Relaxed structures: HfNbZr2Ti2N6

In HfNbZr2Ti2N6, one Zr atom in 4 (site 1 of 2) was replaced by V or Sn. All runs used one cell of 24 atoms, in which the atoms and the lattice relaxed.

HfNbZr2Ti2N6 (Pm), relaxed in PBEsol:
{"group": "Pm", "cell": {"a": 4.422, "b": 4.421, "c": 6.974, "beta": 108.37}, "sites": [["Hf", "1b", 0.8375, 0.5, 0.6751], ["N", "1a", 0.1631, 0, 0.3261], ["N", "1a", 0.4998, 0, 0.9993], ["N", "1a", 0.8365, 0, 0.6732], ["N", "1b", 0.3373, 0.5, 0.6747], ["N", "1b", 0.6655, 0.5, 0.3308], ["N", "1b", 0.9981, 0.5, 0.9963], ["Nb", "1a", 0.3392, 0, 0.6787], ["Ti", "1a", 0.9968, 0, 0.9935], ["Ti", "1b", 0.4997, 0.5, 0.9993], ["Zr", "1a", 0.664, 0, 0.3279], ["Zr", "1b", 0.1626, 0.5, 0.325]]}

V substituting for Zr (site 1 of 2) in HfNbZr2Ti2N6 (Pm), 1 in 4, spin-polarized, relaxed in PBEsol:
24
Lattice="-6.1991 0.0004 0.003 -0.0004 6.1991 0.003 1.5531 -1.5531 -6.5596" pbc="T T T"
N -3.095 -0.004 -6.536
N 0.005 -0.005 -6.528
Ti -1.589 1.589 -6.543
N 0.004 3.095 -6.536
Hf -3.113 -0.019 -4.402
Nb -0.002 0.002 -4.39
N -4.645 1.548 -4.435
N -1.546 1.546 -4.429
Nb -3.088 3.088 -4.417
Hf 0.019 3.113 -4.402
N -4.644 4.644 -4.364
N -1.548 4.645 -4.435
N -3.135 -0.034 -2.153
N -3.145 3.145 -2.154
N 0.034 3.135 -2.153
N 0.039 -0.039 -2.125
Zr -1.547 1.547 -2.141
Zr -4.649 1.551 -2.146
Zr -1.551 4.649 -2.146
V -4.666 4.666 -2.123
N -4.647 4.647 -0.054
Ti -6.148 3.15 -0.007
Ti -3.15 6.148 -0.007
Ti -6.151 6.151 -0.011

Sn substituting for Zr (site 1 of 2) in HfNbZr2Ti2N6 (Pm), 1 in 4, relaxed in PBEsol:
24
Lattice="-6.265 -0.003 0.0169 0.003 6.265 0.0169 1.5837 -1.5837 -6.6502" pbc="T T T"
Ti -1.478 -1.523 -6.596
Ti 1.538 -1.538 -6.602
N -3.117 -0.027 -6.618
Ti -1.5 1.5 -6.551
Ti 1.523 1.478 -6.596
N 0.027 3.117 -6.618
Nb -0.012 0.012 -4.579
Hf -3.114 -0.007 -4.499
N -4.688 1.548 -4.456
N -1.542 1.542 -4.452
Nb -3.089 3.089 -4.482
Hf 0.007 3.114 -4.499
N -1.548 4.688 -4.456
N -4.683 4.683 -4.352
N -3.146 -0.027 -2.184
N 0.027 -0.027 -2.195
Zr -1.562 1.562 -2.194
N 0.027 3.146 -2.184
N -3.162 3.162 -2.19
Zr -4.685 1.566 -2.144
Sn -4.701 4.701 -2.108
Zr -1.566 4.685 -2.144
N -1.568 1.568 -0.041
N -4.698 4.698 0.011
